YScGa4N6 (Cm)

The starting structure is that of YGa2N3 (Cmc2_1), with 1/2 of the Y replaced by Sc in one ordered arrangement.

How was it computed?
VASP relaxed the cell in PBE, with PBE PAW potentials (N, Sc_sv, Ga_d, Y_sv), a 520 eV cutoff, Gaussian smearing of 0.02 eV. A copy was also relaxed with the machine-learned potential SevenNet-l3i5.

Computing times, on virtual CPUs of a shared server
Method | k-points | One run
PBE (VASP) | 5×5×5 | 3.5 min on 2 CPUs
SevenNet-l3i5 | n/a | under 1 s on 1 CPU
One run is the wall time to compute the 12-atom cell from scratch, at fixed geometry with those k-points, plus any analysis of its bands, orbitals and charges, which differs between methods.

Where are the atoms?
{"space_group": "Cm (No. 8)", "abc_angstrom": [5.861, 10.18, 5.274], "angles": [90, 90.13, 90], "sites": [["N", "4b", 0.1543, 0.1765, 0.8639], ["N", "4b", 0.3563, 0.313, 0.3627], ["N", "2a", 0.6763, 0, 0.92], ["N", "2a", 0.3001, 0, 0.3847], ["Sc", "2a", 0.3163, 0, 0.9833], ["Ga", "4b", 0.1677, 0.17, 0.4895], ["Ga", "4b", 0.3363, 0.3265, 0.9916], ["Y", "2a", 0.6781, 0, 0.4725]]}

Y has 4 N at 2.25 to 2.36 Å; Sc has 4 N at 2.12 to 2.14 Å; Ga has 4 N at 1.95 to 2.03 Å.

What is known of its stability?
At 0 K, PBE finds no imaginary vibration at the zone centre.

What does the calculation predict?
Property | Method and value
Formation energy (eV/atom) | PBE gives −0.806, SevenNet-l3i5 gives −0.845
Bulk modulus (GPa) | PBE gives 151, SevenNet-l3i5 gives 150
Shear modulus (GPa) | PBE gives 63, SevenNet-l3i5 gives 59

TASK in the program GPAW has no result, as it didn't converge within the allowed steps.